Relaxed structures: Na2Ca2C3O9

The amount of Cl in Na2Ca2C3O9 was varied, by putting it in place of one O atom (site 3 of 4) in cells of 64, 32 and 16 atoms. In each cell the atoms and the lattice relaxed.

Na2Ca2C3O9 (Amm2), relaxed in r2SCAN+D3(BJ):
{"group": "Amm2", "cell": {"a": 4.929, "b": 10.966, "c": 7.022}, "sites": [["C", "2a", 0, 0, 0.3888], ["C", "4e", 0.5, 0.2055, 0.9428], ["Ca", "4d", 0, 0.2161, 0.6161], ["Na", "2a", 0, 0, 0.0002], ["Na", "2b", 0.5, 0, 0.6889], ["O", "2a", 0, 0, 0.575], ["O", "4d", 0, 0.1021, 0.3012], ["O", "4e", 0.5, 0.1944, 0.5357], ["O", "8f", 0.2731, 0.1545, 0.8986]]}

Na2Ca2C3O9 (Amm2), relaxed in r2SCAN0:
{"group": "Amm2", "cell": {"a": 4.919, "b": 10.946, "c": 7.056}, "sites": [["C", "2a", 0, 0, 0.3877], ["C", "4e", 0.5, 0.2045, 0.943], ["Ca", "4d", 0, 0.2164, 0.6168], ["Na", "2a", 0, 0, 0.0008], ["Na", "2b", 0.5, 0, 0.6894], ["O", "2a", 0, 0, 0.5714], ["O", "4d", 0, 0.1015, 0.3012], ["O", "4e", 0.5, 0.1972, 0.5377], ["O", "8f", 0.2743, 0.1544, 0.898]]}

Cl substituting for O (site 3 of 4) in Na2Ca2C3O9 (Amm2), 2.78% Cl, spin-polarized, relaxed in HSE06:
64
Lattice="4.9828 -0.0105 -7.1338 4.9828 0.0105 7.1338 0 -11.0808 -0.0163" pbc="T T T"
C 4.96 -5.547 -6.342
O 4.934 -6.661 -5.726
O 4.956 -4.426 -5.738
Ca 4.863 -8.712 -4.4
Ca 4.956 -2.38 -4.406
O 4.666 -11.077 -4.087
Na 4.927 -5.495 -3.616
C 7.474 -7.48 -3.384
C 2.491 -7.672 -3.184
C 2.491 -3.313 -3.197
C 7.474 -3.306 -3.197
O 6.347 -7.16 -2.98
Cl 7.474 -9.97 -2.813
O 3.609 -7.194 -2.774
O 3.607 -3.833 -2.832
O 6.356 -3.835 -2.848
C 4.668 -0.006 -2.768
O 4.505 -9.991 -2.158
O 4.832 -1.124 -2.177
Na 2.491 -5.506 -1.292
Na 7.474 -5.478 -1.27
Ca 4.972 -3.135 -0.852
Ca 4.924 -7.952 -0.811
O 4.973 -5.545 -0.51
O 7.474 -7.675 -0.344
O 2.491 -3.35 -0.262
O 7.474 -3.365 -0.287
O 2.491 -7.79 -0.203
Na 4.991 -11.07 -0.086
C 7.474 -8.772 0.29
C 7.474 -2.265 0.344
C 2.491 -2.263 0.391
O 6.357 -9.33 0.605
O 8.591 -9.33 0.605
C 2.491 -8.805 0.562
O 6.357 -1.708 0.646
O 8.591 -1.708 0.646
O 1.373 -1.708 0.701
O 3.609 -1.708 0.701
C 5.005 -5.537 0.792
O 1.376 -9.332 0.927
O 3.606 -9.332 0.927
O 5.032 -6.65 1.408
O 5.01 -4.415 1.396
Na 2.491 -0.138 2.125
Na 7.474 -0.018 2.062
Ca 5.103 -8.702 2.734
Ca 5.01 -2.369 2.727
O 5.3 -11.066 3.047
O 7.474 -8.597 3.09
O 2.491 -2.255 3.214
O 7.474 -2.288 3.177
Na 5.039 -5.484 3.518
O 3.619 -7.15 4.154
O 3.61 -3.825 4.286
O 6.359 -3.822 4.301
O 6.357 -7.183 4.36
C 5.297 0.004 4.366
O 5.46 -9.981 4.976
O 5.134 -1.113 4.956
Ca 5.041 -7.941 6.323
Ca 4.994 -3.124 6.282
O 4.993 -5.534 6.624
Na 4.974 -11.059 7.048

Cl substituting for O (site 3 of 4) in Na2Ca2C3O9 (Amm2), 2.78% Cl, spin-polarized, relaxed in PBEsol:
64
Lattice="4.9674 -0.0055 -7.0412 4.9674 0.0055 7.0412 0 -11.0322 -0.0084" pbc="T T T"
C 4.947 -5.515 -6.277
O 4.923 -6.636 -5.656
O 4.947 -4.385 -5.67
Ca 4.84 -8.656 -4.344
Ca 4.943 -2.361 -4.347
O 4.707 -11.016 -4.069
Na 4.941 -5.477 -3.549
C 7.451 -7.621 -3.29
C 2.484 -3.267 -3.155
C 2.484 -7.657 -3.147
C 7.451 -3.26 -3.146
O 6.318 -7.208 -2.927
C 4.677 -11.029 -2.756
O 3.608 -3.802 -2.805
O 6.324 -3.804 -2.811
O 3.609 -7.163 -2.75
Cl 7.451 -9.942 -2.636
O 4.49 -9.925 -2.129
O 4.828 -1.123 -2.149
Na 2.484 -5.486 -1.284
Na 7.451 -5.467 -1.278
Ca 4.916 -7.915 -0.805
Ca 4.956 -3.12 -0.835
O 4.958 -5.52 -0.549
O 7.451 -7.596 -0.317
O 2.484 -3.365 -0.258
O 7.451 -3.388 -0.275
O 2.484 -7.723 -0.21
Na 4.972 -11.016 -0.057
C 7.451 -8.712 0.304
C 7.451 -2.272 0.349
C 2.484 -2.264 0.392
O 6.326 -9.281 0.612
O 8.576 -9.281 0.612
C 2.484 -8.747 0.558
O 6.325 -1.705 0.645
O 8.577 -1.705 0.645
O 1.357 -1.702 0.701
O 3.61 -1.702 0.701
C 4.988 -5.509 0.764
O 1.361 -9.28 0.923
O 3.607 -9.28 0.923
O 5.012 -6.631 1.385
O 4.987 -4.379 1.372
Na 2.484 -0.11 2.139
Na 7.451 -0.005 2.051
Ca 5.095 -8.651 2.697
Ca 4.992 -2.356 2.694
O 5.228 -11.011 2.973
O 7.451 -8.623 3.058
O 2.484 -2.186 3.197
O 7.451 -2.212 3.155
Na 4.993 -5.472 3.493
O 3.617 -7.202 4.114
O 3.611 -3.799 4.23
O 6.327 -3.796 4.236
C 5.258 -11.024 4.286
O 6.326 -7.157 4.291
O 5.445 -9.92 4.912
O 5.107 -1.117 4.892
Ca 5.019 -7.909 6.236
Ca 4.979 -3.115 6.206
O 4.977 -5.514 6.493
Na 4.963 -11.01 6.984

Cl substituting for O (site 3 of 4) in Na2Ca2C3O9 (Amm2), 2.78% Cl, spin-polarized, relaxed in r2SCAN:
64
Lattice="4.9745 -0.0085 -7.0539 4.9745 0.0085 7.0539 0 -11.0357 -0.0131" pbc="T T T"
C 4.954 -5.523 -6.284
O 4.931 -6.64 -5.663
O 4.953 -4.396 -5.678
Ca 4.852 -8.667 -4.352
Ca 4.951 -2.367 -4.362
O 4.687 -11.026 -4.069
Na 4.927 -5.473 -3.564
C 7.462 -7.499 -3.329
C 2.487 -7.649 -3.155
C 2.487 -3.279 -3.161
C 7.462 -3.283 -3.156
O 6.33 -7.151 -2.932
O 3.609 -7.159 -2.757
O 3.606 -3.814 -2.809
O 6.34 -3.826 -2.818
Cl 7.462 -9.96 -2.678
C 4.663 -0.003 -2.747
O 4.821 -1.124 -2.151
O 4.476 -9.939 -2.133
Na 2.487 -5.491 -1.284
Na 7.462 -5.465 -1.269
Ca 4.924 -7.924 -0.812
Ca 4.964 -3.122 -0.843
O 4.964 -5.526 -0.539
O 7.462 -7.612 -0.315
O 7.462 -3.38 -0.268
O 2.487 -7.738 -0.205
O 2.487 -3.36 -0.249
Na 4.979 -11.021 -0.067
C 7.462 -8.727 0.3
C 7.462 -2.263 0.347
C 2.487 -2.258 0.391
O 6.341 -9.296 0.605
O 8.582 -9.296 0.605
C 2.487 -8.763 0.555
O 6.34 -1.697 0.64
O 8.583 -1.697 0.64
O 1.365 -1.697 0.697
O 3.61 -1.697 0.697
C 4.995 -5.514 0.769
O 1.368 -9.296 0.919
O 3.606 -9.296 0.919
O 5.018 -6.631 1.391
O 4.996 -4.388 1.376
Na 7.462 -0.005 2.044
Na 2.487 -0.126 2.127
Ca 5.097 -8.659 2.702
Ca 4.998 -2.358 2.692
O 5.262 -11.017 2.985
O 7.462 -8.604 3.059
O 2.487 -2.212 3.198
O 7.462 -2.228 3.16
Na 5.022 -5.464 3.49
O 3.619 -7.143 4.122
O 3.609 -3.817 4.236
O 6.343 -3.805 4.245
O 6.34 -7.15 4.297
C 5.286 0.006 4.307
O 5.473 -9.93 4.921
O 5.128 -1.115 4.902
Ca 5.025 -7.916 6.242
Ca 4.985 -3.114 6.211
O 4.985 -5.517 6.515
Na 4.97 -11.013 6.987

Cl substituting for O (site 3 of 4) in Na2Ca2C3O9 (Amm2), 2.78% Cl, spin-polarized, relaxed in r2SCAN+D3(BJ):
64
Lattice="4.9562 -0.008 -7.0069 4.9562 0.008 7.0069 0 -10.9893 -0.0122" pbc="T T T"
C 4.933 -5.499 -6.246
O 4.913 -6.614 -5.623
O 4.932 -4.373 -5.641
Ca 4.831 -8.628 -4.325
Ca 4.933 -2.355 -4.335
O 4.675 -10.977 -4.052
Na 4.913 -5.451 -3.54
C 7.434 -7.493 -3.305
C 2.478 -7.614 -3.138
C 2.478 -3.266 -3.14
C 7.434 -3.267 -3.135
O 6.304 -7.135 -2.914
O 3.597 -3.8 -2.79
O 6.313 -3.814 -2.803
C 4.639 -10.991 -2.744
O 3.598 -7.122 -2.739
Cl 7.434 -9.942 -2.615
O 4.444 -9.892 -2.118
O 4.795 -1.121 -2.135
Na 2.478 -5.468 -1.272
Na 7.434 -5.445 -1.262
Ca 4.908 -7.892 -0.81
Ca 4.946 -3.108 -0.838
O 4.952 -5.502 -0.546
O 7.434 -7.568 -0.305
O 7.434 -3.374 -0.264
O 2.478 -7.692 -0.196
O 2.478 -3.359 -0.236
Na 4.956 -10.972 -0.065
C 7.434 -8.688 0.3
C 7.434 -2.252 0.342
C 2.478 -2.251 0.395
O 6.315 -9.26 0.6
O 8.553 -9.26 0.6
C 2.478 -8.723 0.554
O 6.314 -1.683 0.631
O 8.555 -1.683 0.631
O 1.357 -1.685 0.695
O 3.599 -1.685 0.695
C 4.979 -5.491 0.761
O 1.36 -9.258 0.916
O 3.596 -9.258 0.916
O 5 -6.606 1.384
O 4.98 -4.365 1.366
Na 7.434 -0.002 2.025
Na 2.478 -0.117 2.124
Ca 5.082 -8.62 2.682
Ca 4.98 -2.347 2.672
O 5.237 -10.969 2.955
O 7.434 -8.573 3.034
O 7.434 -2.211 3.14
O 2.478 -2.186 3.189
Na 4.999 -5.443 3.467
O 3.608 -7.127 4.093
O 3.599 -3.806 4.204
O 6.315 -3.792 4.217
C 5.273 -10.983 4.263
O 6.315 -7.114 4.268
O 5.468 -9.884 4.889
O 5.118 -1.113 4.872
Ca 5.004 -7.884 6.197
Ca 4.966 -3.1 6.169
O 4.96 -5.494 6.461
Na 4.956 -10.964 6.942

Cl substituting for O (site 3 of 4) in Na2Ca2C3O9 (Amm2), 5.56% Cl, spin-polarized, relaxed in HSE06:
32
Lattice="0 0.0276 7.0746 5.0402 5.5359 3.5589 -5.0402 5.5359 3.5589" pbc="T T T"
Ca 0.186 2.435 2.638
C -2.52 3.395 3.769
C 2.52 3.467 3.892
O -1.391 3.767 4.109
O 1.4 3.949 4.287
O 0.457 1.153 4.832
Na -2.52 5.56 5.734
Na 2.52 5.53 5.908
Ca 0.018 3.168 6.238
Ca -0.186 7.971 6.197
O -4.859 5.562 6.506
O -0.182 5.562 6.506
O -2.52 8.039 6.615
O 2.52 3.292 6.732
O -2.52 3.399 6.82
O 1.4 1.677 7.731
O 1.391 9.303 7.667
C -4.797 5.578 7.81
C -0.243 5.578 7.81
O -1.4 9.484 7.846
O -1.407 1.886 7.998
O -0.107 4.476 8.43
O -0.457 6.689 8.391
Cl 2.52 6.329 8.515
Ca -0.018 8.704 9.797
Na 0.201 5.67 10.47
Na 4.839 5.67 10.47
C -2.52 7.756 10.958
C 2.52 7.942 11.165
O -1.4 7.213 11.29
O 1.407 7.422 11.557
O 0.107 10.012 11.989

Cl substituting for O (site 3 of 4) in Na2Ca2C3O9 (Amm2), 5.56% Cl, spin-polarized, relaxed in PBEsol:
32
Lattice="0 0.0191 6.9963 5.0134 5.509 3.5129 -5.0134 5.509 3.5129" pbc="T T T"
Ca 0.162 2.415 2.628
C -2.507 3.3 3.77
C 2.507 3.409 3.84
O -1.373 3.747 4.077
O 1.378 3.91 4.219
O 0.45 1.143 4.798
Na -2.507 5.545 5.671
Na 2.507 5.505 5.771
Ca -0.162 7.924 6.141
Ca 0.012 3.144 6.169
O -4.85 5.53 6.403
O -0.163 5.53 6.403
O -2.507 7.919 6.548
O 2.507 3.328 6.659
O -2.507 3.423 6.752
O 1.38 1.689 7.649
O 1.373 9.256 7.59
C -4.795 5.54 7.718
C -0.219 5.54 7.718
O -1.378 9.419 7.732
O -1.384 1.854 7.877
O -0.058 4.429 8.337
Cl 2.507 6.459 8.278
O -0.45 6.652 8.311
Ca -0.012 8.653 9.682
Na 0.113 5.608 10.403
Na 4.9 5.608 10.403
C -2.507 7.751 10.835
C 2.507 7.902 11.018
O -1.38 7.198 11.162
O 1.384 7.363 11.39
O 0.058 9.938 11.85

Cl substituting for O (site 3 of 4) in Na2Ca2C3O9 (Amm2), 5.56% Cl, spin-polarized, relaxed in r2SCAN:
32
Lattice="0 0.026 7.0166 5.0228 5.5097 3.5286 -5.0228 5.5097 3.5286" pbc="T T T"
Ca 0.176 2.423 2.623
C -2.511 3.392 3.738
C 2.511 3.434 3.855
O -1.378 3.771 4.084
O 1.387 3.924 4.245
O 0.467 1.15 4.797
Na -2.511 5.544 5.692
Na 2.511 5.498 5.841
Ca 0.013 3.143 6.183
Ca -0.176 7.932 6.152
O -4.861 5.534 6.431
O -0.162 5.534 6.431
O -2.511 7.965 6.557
O 2.511 3.301 6.684
O -2.511 3.414 6.774
O 1.378 9.281 7.613
O 1.388 1.661 7.664
C -4.784 5.547 7.74
C -0.239 5.547 7.74
O -1.387 9.434 7.773
O -1.394 1.868 7.925
O -0.467 6.659 8.325
O -0.1 4.44 8.363
Cl 2.511 6.328 8.444
Ca -0.013 8.653 9.712
Na 0.176 5.635 10.403
Na 4.847 5.635 10.403
C -2.511 7.723 10.866
C 2.511 7.91 11.071
O -1.388 7.171 11.192
O 1.394 7.378 11.453
O 0.1 9.95 11.892

Cl substituting for O (site 3 of 4) in Na2Ca2C3O9 (Amm2), 5.56% Cl, spin-polarized, relaxed in r2SCAN+D3(BJ):
32
Lattice="0 0.0255 6.9731 5.0038 5.4839 3.5063 -5.0038 5.4839 3.5063" pbc="T T T"
Ca 0.174 2.411 2.608
C -2.502 3.379 3.71
C 2.502 3.416 3.83
O -1.37 3.759 4.058
O 1.379 3.907 4.218
O 0.474 1.145 4.771
Na -2.502 5.523 5.662
Na 2.502 5.476 5.8
Ca 0.011 3.125 6.142
Ca -0.174 7.895 6.115
O -4.845 5.507 6.383
O -0.159 5.507 6.383
O -2.502 7.916 6.516
O 2.502 3.296 6.649
O -2.502 3.41 6.737
O 1.38 1.648 7.613
O 1.37 9.243 7.564
C -4.765 5.518 7.691
C -0.239 5.518 7.691
O -1.379 9.391 7.724
O -1.387 1.853 7.874
O -0.097 4.413 8.314
O -0.474 6.629 8.277
Cl 2.502 6.307 8.388
Ca -0.011 8.609 9.648
Na 0.168 5.606 10.345
Na 4.836 5.606 10.345
C -2.502 7.687 10.798
C 2.502 7.874 11.003
O -1.38 7.132 11.119
O 1.387 7.337 11.381
O 0.097 9.897 11.82

Cl substituting for O (site 3 of 4) in Na2Ca2C3O9 (Amm2), 5.56% Cl, spin-polarized, relaxed in r2SCAN0:
32
Lattice="0 0.0272 6.992 5.0015 5.4826 3.5173 -5.0015 5.4826 3.5173" pbc="T T T"
Ca 0.179 2.413 2.609
C -2.501 3.402 3.716
C 2.501 3.425 3.843
O -1.375 3.755 4.069
O 1.386 3.909 4.232
O 0.464 1.142 4.781
Na -2.501 5.516 5.675
Na 2.501 5.463 5.821
Ca -0.179 7.896 6.127
Ca 0.012 3.126 6.155
O -4.832 5.507 6.421
O -0.169 5.507 6.421
O -2.501 7.942 6.536
O 2.501 3.269 6.656
O -2.501 3.387 6.748
O 1.386 1.651 7.639
O 1.375 9.238 7.587
C -4.76 5.521 7.718
C -0.242 5.521 7.718
O -1.386 9.391 7.75
O -1.393 1.861 7.899
O -0.106 4.424 8.337
O -0.464 6.625 8.299
Cl 2.501 6.281 8.416
Ca -0.012 8.609 9.673
Na 0.18 5.611 10.365
Na 4.821 5.611 10.365
C -2.501 7.678 10.829
C 2.501 7.868 11.033
O -1.386 7.134 11.157
O 1.393 7.343 11.416
O 0.106 9.906 11.854

Cl substituting for O (site 3 of 4) in Na2Ca2C3O9 (Amm2), 11.1% Cl, spin-polarized, relaxed in HSE06:
16
Lattice="-5.0506 0 0 0 5.7668 -2.8935 0 -6.9159 -4.7449" pbc="T T T"
O -3.652 -2.437 -6.842
O -1.399 -2.437 -6.842
Na -2.525 -0.793 -5.134
Ca 0 -3.106 -4.907
Ca 0 1.514 -4.566
O -2.525 -3.019 -4.36
O 0 -0.849 -4.437
C -2.525 -4.223 -3.976
O -3.649 -4.837 -3.792
O -1.402 -4.837 -3.792
Cl -2.525 1.547 -3.598
C 0 -0.992 -3.119
O 0 -2.193 -2.684
C -2.525 4.43 -2.598
O 0 0.039 -2.416
Na 0 0.272 -0.192

Cl substituting for O (site 3 of 4) in Na2Ca2C3O9 (Amm2), 11.1% Cl, spin-polarized, relaxed in PBEsol:
16
Lattice="-5.0256 0 0 0 5.7173 -2.9191 0 -6.7754 -4.6212" pbc="T T T"
O -3.647 -2.407 -6.742
O -1.378 -2.407 -6.742
Na -2.513 -0.733 -5.076
Ca 0 -3.039 -4.818
Ca 0 1.573 -4.529
O 0 -0.78 -4.416
O -2.513 -2.91 -4.262
C -2.513 -4.123 -3.874
O -3.645 -4.742 -3.689
O -1.381 -4.742 -3.689
Cl -2.513 1.583 -3.585
C 0 -0.898 -3.085
O 0 -2.098 -2.619
C -2.513 4.322 -2.631
O 0 0.157 -2.398
Na 0 0.245 -0.161

Cl substituting for O (site 3 of 4) in Na2Ca2C3O9 (Amm2), 11.1% Cl, spin-polarized, relaxed in r2SCAN:
16
Lattice="-5.0408 0 0 0 5.7653 -2.8731 0 -6.8266 -4.5371" pbc="T T T"
O -3.65 -2.366 -6.677
O -1.391 -2.366 -6.677
Na -2.52 -0.752 -4.983
Ca 0 -3.065 -4.778
Na 0 -6.512 -4.642
Ca 0 1.572 -4.421
O 0 -0.801 -4.344
O -2.52 -2.954 -4.205
C -2.52 -4.16 -3.813
O -3.648 -4.777 -3.624
O -1.393 -4.777 -3.624
Cl -2.52 1.56 -3.432
C 0 -0.936 -3.016
O 0 -2.137 -2.567
C -2.52 4.416 -2.65
O 0 0.106 -2.319

Cl substituting for O (site 3 of 4) in Na2Ca2C3O9 (Amm2), 11.1% Cl, spin-polarized, relaxed in r2SCAN+D3(BJ):
16
Lattice="-5.0319 0 0 0 5.772 -2.821 0 -6.794 -4.3706" pbc="T T T"
Na -2.516 -0.723 -4.829
Ca 0 -3.045 -4.664
Na 0 -6.438 -4.398
Ca 0 1.611 -4.255
O 0 -0.776 -4.243
O -2.516 -2.915 -4.076
C -2.516 -4.118 -3.677
O -3.642 -4.735 -3.484
O -1.39 -4.735 -3.484
Cl -2.516 1.531 -3.236
C 0 -0.915 -2.916
C -2.516 4.363 -2.688
O 0 -2.116 -2.469
O 0 0.125 -2.219
O -3.644 4.449 -2.177
O -1.388 4.449 -2.177

Cl substituting for O (site 3 of 4) in Na2Ca2C3O9 (Amm2), 11.1% Cl, spin-polarized, relaxed in r2SCAN0:
16
Lattice="-5.0191 0 0 0 5.7538 -2.8455 0 -6.8299 -4.5257" pbc="T T T"
O -3.63 -2.352 -6.649
O -1.389 -2.352 -6.649
Na -2.51 -0.765 -4.961
Ca 0 -3.065 -4.771
Na 0 -6.499 -4.629
Ca 0 1.551 -4.395
O 0 -0.813 -4.312
O -2.51 -2.97 -4.199
C -2.51 -4.164 -3.8
O -3.627 -4.774 -3.61
O -1.392 -4.774 -3.61
Cl -2.51 1.544 -3.39
C 0 -0.956 -2.999
O 0 -2.152 -2.563
C -2.51 4.407 -2.626
O 0 0.071 -2.3
